Relaxed structures: ZnGeCl6

In a sheet of ZnGeCl6, a fraction x of the Ge atoms was replaced by Si. Every composition used one cell of 24 atoms with 3 of these sites, and the atoms and the in-plane lattice relaxed.

A sheet of Zn3SiGe2Cl18, relaxed in PBE (VASP):
24
Lattice="-9.2469 5.3387 0 0 -10.6774 0 0 0 15.7011" pbc="T T F"
Cl -1.012 -8.723 6.495
Cl -4.273 -7.242 6.48
Cl -7.003 -5.418 6.48
Cl -0.883 -5.439 6.495
Cl -4.047 -3.317 6.539
Cl -7.351 -1.854 6.495
Cl -1.268 -1.846 6.539
Cl -3.931 -0.175 6.539
Cl -7.217 1.983 6.48
Ge -6.165 3.559 7.846
Ge 0 -7.118 7.855
Zn -6.141 -3.546 7.851
Zn -0.023 -3.546 7.851
Si -3.082 -1.78 7.851
Zn -3.082 1.753 7.851
Cl -1.892 -7.242 9.221
Cl -5.281 -5.439 9.206
Cl -8.194 -3.356 9.221
Cl -2.117 -3.317 9.162
Cl -4.896 -1.846 9.162
Cl -2.233 -0.175 9.162
Cl -8.408 -0.08 9.221
Cl -5.152 1.954 9.206
Cl -8.061 3.485 9.206

A sheet of Zn3Si2GeCl18, relaxed in PBE (VASP):
24
Lattice="-9.2021 5.3128 0 0 -10.6256 0 0 0 15.6765" pbc="T T F"
Cl -0.947 -8.632 6.533
Cl -4.243 -7.185 6.473
Cl -0.867 -5.489 6.533
Cl -6.993 -5.394 6.473
Cl -4.051 -3.295 6.518
Cl -1.256 -1.861 6.518
Cl -7.388 -1.817 6.533
Cl -3.895 -0.157 6.518
Cl -7.169 1.954 6.473
Si 0 -7.084 7.844
Zn -0.023 -3.555 7.838
Zn -6.135 -3.515 7.838
Si -3.067 -1.771 7.833
Zn -3.044 1.757 7.838
Ge -6.135 3.542 7.838
Cl -2.12 -3.319 9.144
Cl -4.882 -1.817 9.144
Cl -2.2 -0.176 9.144
Cl -1.812 -7.174 9.158
Cl -5.277 -5.394 9.203
Cl -8.218 -3.295 9.158
Cl -8.374 -0.157 9.158
Cl -5.101 1.954 9.203
Cl -8.027 3.44 9.203

A sheet of ZnSiCl6, relaxed in PBE (VASP):
24
Lattice="-9.1585 5.2877 0 0 -10.5754 0 0 0 15.652" pbc="T T F"
Cl -0.966 -8.585 6.512
Cl -4.294 -7.12 6.512
Cl -6.952 -5.446 6.512
Cl -0.846 -5.446 6.512
Cl -4.019 -3.297 6.512
Cl -7.346 -1.832 6.512
Cl -1.241 -1.832 6.512
Cl -3.899 -0.158 6.512
Cl -7.072 1.991 6.512
Si 0 -7.05 7.826
Zn -6.106 -3.525 7.826
Zn 0 -3.525 7.826
Si -3.053 -1.763 7.826
Zn -3.053 1.763 7.826
Si -6.106 3.525 7.826
Cl -1.812 -7.12 9.14
Cl -5.26 -5.446 9.14
Cl -8.192 -3.297 9.14
Cl -2.087 -3.297 9.14
Cl -4.865 -1.832 9.14
Cl -8.313 -0.158 9.14
Cl -2.207 -0.158 9.14
Cl -5.139 1.991 9.14
Cl -7.918 3.456 9.14
